Relaxed structures: Cd2P3I

In Cd2P3I, one I atom in 6 was replaced by Br or Te. All runs used one cell of 36 atoms, in which the atoms and the lattice relaxed.

Cd2P3I (C2/c), relaxed in r2SCAN (our DFT code):
{"group": "C2/c", "cell": {"a": 8.317, "b": 9.358, "c": 7.579, "beta": 99.44}, "sites": [["Cd", "8f", 0.2485, 0.3579, 0.2211], ["I", "4e", 0, 0.3787, 0.75], ["P", "4e", 0, 0.195, 0.25], ["P", "8f", 0.1105, 0.0455, 0.461]]}

Cd2P3I (C2/c), relaxed in BEEF-vdW (VASP):
{"group": "C2/c", "cell": {"a": 8.453, "b": 9.485, "c": 7.643, "beta": 99.61}, "sites": [["Cd", "8f", 0.2488, 0.3552, 0.2182], ["I", "4e", 0, 0.3815, 0.75], ["P", "4e", 0, 0.1924, 0.25], ["P", "8f", 0.1091, 0.0453, 0.4616]]}

Cd2P3I (C2/c), relaxed in r2SCAN+D4 (our DFT code):
{"group": "C2/c", "cell": {"a": 8.277, "b": 9.319, "c": 7.531, "beta": 99.56}, "sites": [["Cd", "8f", 0.2478, 0.3576, 0.2186], ["I", "4e", 0, 0.3789, 0.75], ["P", "4e", 0, 0.1953, 0.25], ["P", "8f", 0.1112, 0.0458, 0.462]]}

Cd2P3I (C2/c), relaxed in HISS (our DFT code):
{"group": "C2/c", "cell": {"a": 8.278, "b": 9.326, "c": 7.532, "beta": 99.42}, "sites": [["Cd", "8f", 0.2487, 0.3581, 0.2241], ["I", "4e", 0, 0.3773, 0.75], ["P", "4e", 0, 0.1946, 0.25], ["P", "8f", 0.1097, 0.045, 0.4597]]}

Br substituting for I in Cd2P3I (C2/c), 1 in 6, relaxed in r2SCAN (our DFT code):
36
Lattice="0 9.3225 0 -7.0166 0 -7.489 -5.4143 4.6612 7.4633" pbc="T T T"
Cd -7.022 1.331 -7.39
Cd -7.068 5.983 -6.946
P -6.257 9.754 -5.009
Cd -7.661 8 -3.654
Cd -3.445 3.265 -3.648
P -5.594 1.825 -3.434
I -5.598 5.8 -3.437
P -9.77 6.486 -3.44
I -9.767 10.461 -3.436
Cd -7.703 3.339 -3.219
Cd -3.535 8.026 -3.208
P -9.108 5.092 -1.864
P -4.945 9.759 -1.849
P -11.045 4.248 -1.288
P -2.754 4.221 -1.273
P -6.883 8.901 -1.281
Cd -4.156 5.978 0.067
Cd -8.297 10.644 0.073
P -2.103 2.84 0.316
I -6.249 3.529 0.333
P -6.245 7.501 0.3
I -10.389 8.203 0.295
I -2.098 8.19 0.283
P -10.389 12.176 0.295
Cd -8.342 5.992 0.517
Cd -4.192 10.639 0.548
P -1.465 4.239 1.896
P -5.594 8.883 1.889
P -9.734 13.57 1.878
P -3.403 5.097 2.465
P -7.532 9.737 2.461
Cd -4.813 3.365 3.823
Br -6.881 5.832 4.039
P -6.881 11.138 4.039
Cd -4.903 7.926 4.263
P -6.23 9.737 5.618

Br substituting for I in Cd2P3I (C2/c), 1 in 6, relaxed in PBEsol (our DFT code):
36
Lattice="0 9.2197 0 -6.9147 0 -7.373 -5.3551 4.6098 7.3658" pbc="T T T"
Cd -6.912 1.331 -7.307
Cd -6.974 5.932 -6.807
P -6.188 9.646 -4.949
Cd -7.548 7.894 -3.624
P -5.518 1.821 -3.377
I -5.517 5.728 -3.381
P -9.637 6.43 -3.377
I -9.638 10.338 -3.373
Cd -7.607 3.285 -3.13
Cd -3.495 7.92 -3.125
P -8.968 5.036 -1.805
P -4.862 9.651 -1.796
P -10.917 4.199 -1.273
P -2.735 4.177 -1.27
P -6.812 8.801 -1.272
Cd -4.093 5.929 0.042
Cd -8.182 10.542 0.053
P -2.076 2.794 0.314
I -6.169 3.497 0.333
P -6.164 7.404 0.305
I -10.255 8.119 0.306
I -2.071 8.107 0.286
P -10.255 12.026 0.306
Cd -8.243 5.941 0.553
Cd -4.147 10.539 0.577
P -1.429 4.191 1.891
P -5.506 8.786 1.889
P -9.593 13.419 1.885
P -3.378 5.041 2.415
P -7.457 9.631 2.418
Cd -4.745 3.31 3.745
Cd -8.742 7.824 3.744
Br -6.798 5.766 3.992
P -6.798 11.031 3.992
Cd -4.854 7.824 4.24
P -6.139 9.631 5.567

Br substituting for I in Cd2P3I (C2/c), 1 in 6, relaxed in BEEF-vdW (VASP):
36
Lattice="0 9.4502 0 -7.1271 0 -7.5457 -5.5091 4.7251 7.5287" pbc="T T T"
Cd -7.127 1.374 -7.471
Cd -7.186 6.089 -6.977
P -6.344 9.886 -5.052
Cd -3.5 3.29 -3.693
Cd -7.777 8.084 -3.701
P -5.686 1.825 -3.457
I -5.688 5.852 -3.463
P -9.927 6.55 -3.462
I -9.925 10.577 -3.456
Cd -7.836 3.359 -3.218
Cd -3.597 8.112 -3.211
P -9.269 5.161 -1.867
P -5.04 9.888 -1.856
P -11.213 4.307 -1.295
P -2.786 4.283 -1.286
P -6.984 9.023 -1.291
Cd -4.217 6.086 0.051
Cd -8.427 10.814 0.058
P -2.139 2.903 0.32
I -6.353 3.603 0.336
P -6.347 7.628 0.307
I -10.561 8.341 0.305
I -2.133 8.328 0.291
P -10.561 12.366 0.305
Cd -8.486 6.1 0.552
Cd -4.269 10.811 0.576
P -1.502 4.298 1.918
P -5.7 9.008 1.912
P -9.909 13.757 1.904
P -3.447 5.163 2.482
P -7.646 9.867 2.482
Cd -4.89 3.387 3.838
Br -6.998 5.884 4.078
P -6.998 11.265 4.078
Cd -4.986 8.015 4.32
P -6.349 9.867 5.673

Br substituting for I in Cd2P3I (C2/c), 1 in 6, relaxed in r2SCAN+D4 (our DFT code):
36
Lattice="0 9.2821 0 -6.9748 0 -7.4325 -5.3957 4.6411 7.4196" pbc="T T T"
Cd -6.983 1.328 -7.354
Cd -7.024 5.96 -6.875
P -6.226 9.715 -4.978
Cd -3.426 3.247 -3.638
Cd -7.622 7.963 -3.641
P -5.564 1.821 -3.405
I -5.565 5.774 -3.408
P -9.719 6.462 -3.408
I -9.718 10.415 -3.404
Cd -7.661 3.322 -3.172
Cd -3.51 7.992 -3.165
P -9.057 5.073 -1.835
P -4.915 9.72 -1.824
P -10.994 4.227 -1.276
P -2.743 4.2 -1.27
P -6.852 8.86 -1.273
Cd -4.137 5.955 0.052
Cd -8.259 10.601 0.063
P -2.094 2.824 0.316
I -6.22 3.515 0.336
P -6.214 7.465 0.304
I -10.339 8.168 0.304
I -2.088 8.156 0.284
P -10.339 12.12 0.304
Cd -8.3 5.969 0.541
Cd -4.171 10.596 0.568
P -1.456 4.219 1.893
P -5.565 8.841 1.89
P -9.685 13.51 1.883
P -3.393 5.078 2.444
P -7.503 9.696 2.445
Cd -4.798 3.351 3.785
Br -6.852 5.801 4.02
P -6.852 11.092 4.02
Cd -4.882 7.888 4.258
P -6.201 9.696 5.595

Br substituting for I in Cd2P3I (C2/c), 1 in 6, relaxed in HISS (our DFT code):
36
Lattice="0 9.2942 0 -6.9901 0 -7.4502 -5.388 4.6471 7.4191" pbc="T T T"
Cd -6.994 1.327 -7.323
Cd -7.043 5.966 -6.939
P -6.227 9.716 -4.973
Cd -3.433 3.257 -3.6
Cd -7.629 7.973 -3.611
P -5.572 1.815 -3.416
I -5.577 5.792 -3.421
P -9.73 6.462 -3.425
I -9.726 10.439 -3.421
Cd -7.674 3.326 -3.231
Cd -3.526 7.997 -3.219
P -9.075 5.069 -1.869
P -4.93 9.72 -1.852
P -10.995 4.24 -1.273
P -2.738 4.217 -1.255
P -6.851 8.879 -1.266
Cd -4.135 5.962 0.095
Cd -8.259 10.613 0.097
P -2.094 2.835 0.313
I -6.222 3.508 0.323
P -6.218 7.482 0.295
I -10.345 8.167 0.289
I -2.09 8.155 0.286
P -10.345 12.141 0.289
Cd -8.308 5.974 0.481
Cd -4.177 10.609 0.514
P -1.461 4.232 1.874
P -5.574 8.865 1.863
P -9.696 13.534 1.851
P -3.382 5.073 2.46
P -7.495 9.702 2.455
Cd -4.786 3.35 3.827
Br -6.85 5.836 4.014
P -6.85 11.101 4.014
Cd -4.879 7.904 4.208
P -6.205 9.702 5.573

Te substituting for I in Cd2P3I (C2/c), 1 in 6, relaxed in r2SCAN (our DFT code):
36
Lattice="0 9.392 0 -6.9804 0 -7.3407 -5.4974 4.696 7.4183" pbc="T T T"
Cd -7 6.001 -6.795
P -6.249 9.851 -4.967
Cd -7.681 8.065 -3.603
P -5.604 1.84 -3.364
I -5.595 5.862 -3.364
P -9.761 6.536 -3.3
I -9.77 10.558 -3.299
Cd -7.684 3.369 -3.061
Cd -3.443 8.143 -3.044
P -4.982 9.835 -1.776
P -9.116 5.155 -1.696
P -11.034 4.246 -1.224
P -2.756 4.294 -1.237
P -6.916 8.975 -1.233
Cd -4.178 6.048 0.088
Cd -8.365 10.697 0.132
P -2.127 2.885 0.334
I -6.292 3.552 0.323
P -6.257 7.581 0.343
I -10.431 8.221 0.377
I -2.092 8.248 0.354
P -10.431 12.254 0.377
Cd -4.207 10.744 0.59
Cd -8.293 6.031 0.806
P -1.468 4.279 1.911
P -5.628 8.99 1.914
P -9.829 13.638 1.979
P -3.402 5.139 2.453
P -7.588 9.802 2.485
Cd -4.941 3.447 3.721
Cd -8.887 7.925 3.847
Te -6.941 5.799 4.048
P -6.941 11.209 4.048
Cd -4.995 7.925 4.248
P -6.294 9.802 5.611
Cd -5.589 6.031 7.289

Te substituting for I in Cd2P3I (C2/c), 1 in 6, relaxed in PBEsol (our DFT code):
36
Lattice="0 9.2939 0 -6.8604 0 -7.2049 -5.4389 4.6469 7.3154" pbc="T T T"
Cd -6.886 5.952 -6.631
P -6.172 9.755 -4.899
Cd -7.551 7.97 -3.572
P -5.518 1.839 -3.297
I -5.501 5.798 -3.297
P -9.609 6.486 -3.219
I -9.626 10.445 -3.219
Cd -7.576 3.323 -2.943
Cd -3.404 8.029 -2.948
P -4.889 9.733 -1.715
P -8.955 5.108 -1.617
P -10.888 4.202 -1.198
P -2.73 4.25 -1.23
P -6.837 8.881 -1.218
Cd -4.111 6.001 0.063
Cd -8.241 10.599 0.115
P -2.097 2.84 0.336
I -6.204 3.519 0.337
P -6.169 7.487 0.354
I -10.283 8.132 0.4
I -2.063 8.166 0.352
P -10.283 12.112 0.4
Cd -4.155 10.648 0.626
Cd -8.181 5.985 0.865
P -1.43 4.234 1.907
P -5.537 8.897 1.92
P -9.678 13.496 1.998
P -3.378 5.087 2.405
P -7.51 9.696 2.448
Cd -4.862 3.382 3.638
Cd -8.774 7.834 3.779
Te -6.853 5.724 4.002
P -6.853 11.106 4.002
Cd -4.932 7.834 4.226
P -6.195 9.696 5.557
Cd -5.524 5.985 7.139

Te substituting for I in Cd2P3I (C2/c), 1 in 6, relaxed in BEEF-vdW (VASP):
36
Lattice="0 9.5204 0 -7.0911 0 -7.4028 -5.5913 4.7602 7.4875" pbc="T T T"
Cd -7.117 6.109 -6.847
P -6.338 9.982 -5.01
Cd -7.794 8.142 -3.639
P -5.695 1.84 -3.391
I -5.678 5.916 -3.398
P -9.919 6.6 -3.324
I -9.936 10.676 -3.318
Cd -7.819 3.382 -3.076
Cd -3.511 8.224 -3.047
P -5.077 9.968 -1.784
P -9.275 5.222 -1.705
P -11.199 4.307 -1.235
P -2.788 4.36 -1.249
P -7.017 9.103 -1.241
Cd -4.24 6.159 0.075
Cd -8.497 10.87 0.132
P -2.162 2.951 0.337
I -6.396 3.628 0.317
P -6.361 7.711 0.351
I -10.602 8.355 0.386
I -2.126 8.389 0.37
P -10.602 12.448 0.386
Cd -4.282 10.919 0.613
Cd -8.435 6.14 0.844
P -1.505 4.343 1.929
P -5.735 9.12 1.937
P -10.006 13.828 2.007
P -3.445 5.208 2.472
P -7.702 9.934 2.511
Cd -5.012 3.464 3.735
Cd -9.027 8.006 3.881
Te -7.057 5.849 4.088
P -7.057 11.341 4.088
Cd -5.086 8.006 4.294
P -6.412 9.934 5.664
Cd -5.679 6.14 7.332

Te substituting for I in Cd2P3I (C2/c), 1 in 6, relaxed in r2SCAN+D4 (our DFT code):
36
Lattice="0 9.3549 0 -6.9361 0 -7.2808 -5.4786 4.6774 7.3731" pbc="T T T"
Cd -6.952 5.977 -6.719
P -6.216 9.816 -4.936
Cd -7.64 8.034 -3.592
P -5.573 1.837 -3.335
I -5.56 5.838 -3.33
P -9.707 6.515 -3.263
I -9.719 10.515 -3.267
Cd -7.639 3.356 -3.006
Cd -3.421 8.106 -2.997
P -4.951 9.8 -1.75
P -9.063 5.139 -1.662
P -10.979 4.225 -1.211
P -2.744 4.275 -1.231
P -6.884 8.937 -1.226
Cd -4.16 6.026 0.073
Cd -8.327 10.654 0.121
P -2.116 2.87 0.336
I -6.261 3.538 0.327
P -6.227 7.548 0.347
I -10.379 8.186 0.388
I -2.082 8.215 0.356
P -10.379 12.202 0.388
Cd -4.183 10.704 0.61
Cd -8.247 6.008 0.837
P -1.459 4.259 1.909
P -5.599 8.953 1.914
P -9.779 13.58 1.986
P -3.392 5.122 2.433
P -7.558 9.766 2.469
Cd -4.922 3.428 3.68
Cd -8.853 7.896 3.815
Te -6.911 5.776 4.028
P -6.911 11.168 4.028
Cd -4.969 7.896 4.241
P -6.263 9.766 5.587
Cd -5.575 6.008 7.219
